Relaxed structures: Pd5CuAs

One point defect at a time was put into Pd5CuAs: Pd-on-Cu antisite; Cu-on-Pd antisite (12-fold site); Pd vacancy (11-fold site). The perfect cell has 28 atoms. Its lattice was held, and the atoms relaxed.

Pd5CuAs (P4/mmm), relaxed in PBEsol:
{"group": "P4/mmm", "cell": {"a": 3.924, "c": 6.757}, "sites": [["As", "1b", 0, 0, 0.5], ["Cu", "1c", 0.5, 0.5, 0], ["Pd", "1a", 0, 0, 0], ["Pd", "4i", 0, 0.5, 0.2786]]}

A neutral Pd-on-Cu antisite in Pd5CuAs (P4/mmm), 28-atom cell, relaxed in r2SCAN:
{"group": "I4/mmm", "cell": {"a": 7.908, "c": 13.607}, "sites": [["As", "8f", 0.25, 0.25, 0.25], ["Cu", "2a", 0, 0, 0], ["Cu", "4c", 0, 0.5, 0], ["Pd", "2b", 0, 0, 0.5], ["Pd", "8h", 0.248, 0.248, 0], ["Pd", "16n", 0, 0.2494, 0.1398], ["Pd", "16n", 0, 0.2524, 0.3591]]}

A neutral Pd-on-Cu antisite in Pd5CuAs (P4/mmm), 28-atom cell, relaxed in PBEsol:
{"group": "I4/mmm", "cell": {"a": 7.848, "c": 13.514}, "sites": [["As", "8f", 0.25, 0.25, 0.25], ["Cu", "2a", 0, 0, 0], ["Cu", "4c", 0, 0.5, 0], ["Pd", "2b", 0, 0, 0.5], ["Pd", "8h", 0.2484, 0.2484, 0], ["Pd", "16n", 0, 0.2495, 0.1398], ["Pd", "16n", 0, 0.252, 0.3593]]}

A neutral Cu-on-Pd antisite (12-fold site) in Pd5CuAs (P4/mmm), 28-atom cell, relaxed in r2SCAN:
{"group": "I4/mmm", "cell": {"a": 7.908, "c": 13.607}, "sites": [["As", "4d", 0, 0.5, 0.25], ["As", "4e", 0, 0, 0.2489], ["Cu", "2a", 0, 0, 0], ["Cu", "8h", 0.2481, 0.2481, 0.5], ["Pd", "2b", 0, 0, 0.5], ["Pd", "4c", 0, 0.5, 0], ["Pd", "16n", 0, 0.2469, 0.1353], ["Pd", "16n", 0, 0.2508, 0.3593]]}

A neutral Cu-on-Pd antisite (12-fold site) in Pd5CuAs (P4/mmm), 28-atom cell, relaxed in PBEsol:
{"group": "I4/mmm", "cell": {"a": 7.848, "c": 13.514}, "sites": [["As", "4d", 0, 0.5, 0.25], ["As", "4e", 0, 0, 0.249], ["Cu", "2a", 0, 0, 0], ["Cu", "8h", 0.2483, 0.2483, 0.5], ["Pd", "2b", 0, 0, 0.5], ["Pd", "4c", 0, 0.5, 0], ["Pd", "16n", 0, 0.2473, 0.1356], ["Pd", "16n", 0, 0.2507, 0.3596]]}

A neutral Pd vacancy (11-fold site) in Pd5CuAs (P4/mmm), 28-atom cell, relaxed in r2SCAN:
27
Lattice="0 7.9085 0 -7.9085 0 0 3.9542 3.9542 6.8037" pbc="T T T"
Pd -3.954 0.002 0
Pd -3.954 3.952 0
Cu -5.922 5.931 0.023
Cu -1.986 5.931 0.023
Pd 0 0.145 0.055
Pd 0 3.809 0.055
Pd 0 5.931 1.848
Pd -3.954 1.977 1.885
Pd -5.96 3.903 1.903
Pd -1.948 3.903 1.903
Pd -3.954 5.931 1.915
Pd -5.96 7.96 1.903
Pd -1.948 7.96 1.903
As -3.954 3.919 3.413
As 0 3.926 3.364
As -3.954 7.944 3.413
As 0 7.937 3.364
Pd 0 5.931 4.837
Pd -1.976 3.951 4.905
Pd 1.976 3.951 4.905
Pd -3.954 5.931 4.862
Pd -1.976 7.912 4.905
Pd 1.976 7.912 4.905
Pd 0 9.886 4.89
Pd -3.954 9.886 5.025
Cu -1.945 5.931 6.771
Cu 1.945 5.931 6.771

A neutral Pd vacancy (11-fold site) in Pd5CuAs (P4/mmm), 28-atom cell, relaxed in PBEsol:
27
Lattice="0 7.8476 0 -7.8476 0 0 3.9238 3.9238 6.7569" pbc="T T T"
Pd -3.924 0.009 0
Pd -3.924 3.915 0
Cu -5.88 5.886 0.023
Cu -1.968 5.886 0.023
Pd 0 0.138 0.053
Pd 0 3.785 0.053
Pd 0 5.886 1.841
Pd -3.924 1.962 1.872
Pd -5.91 3.877 1.887
Pd -1.938 3.877 1.887
Pd -3.924 5.886 1.9
Pd -5.91 7.894 1.887
Pd -1.938 7.894 1.887
As 0 3.88 3.336
As 0 7.891 3.336
As -3.924 3.888 3.39
As -3.924 7.883 3.39
Pd -3.924 5.886 4.83
Pd 0 5.886 4.798
Pd -1.96 3.921 4.871
Pd 1.96 3.921 4.871
Pd -1.96 7.85 4.871
Pd 1.96 7.85 4.871
Pd 0 9.81 4.877
Pd -3.924 9.81 4.988
Cu -1.933 5.886 6.727
Cu 1.933 5.886 6.727
